Relaxed structures: Pb2SSe

In Pb2SSe, every Pb atom was replaced by Ge or Sn. Each began in the structure of Pb2SSe, and the atoms and the lattice relaxed within its symmetry.

Sn2SSe (R-3m), relaxed in PBEsol (VASP):
{"group": "R-3m", "cell": {"a": 4.137, "c": 20.203}, "sites": [["S", "3b", 0, 0, 0.5], ["Se", "3a", 0, 0, 0], ["Sn", "6c", 0, 0, 0.2465]]}
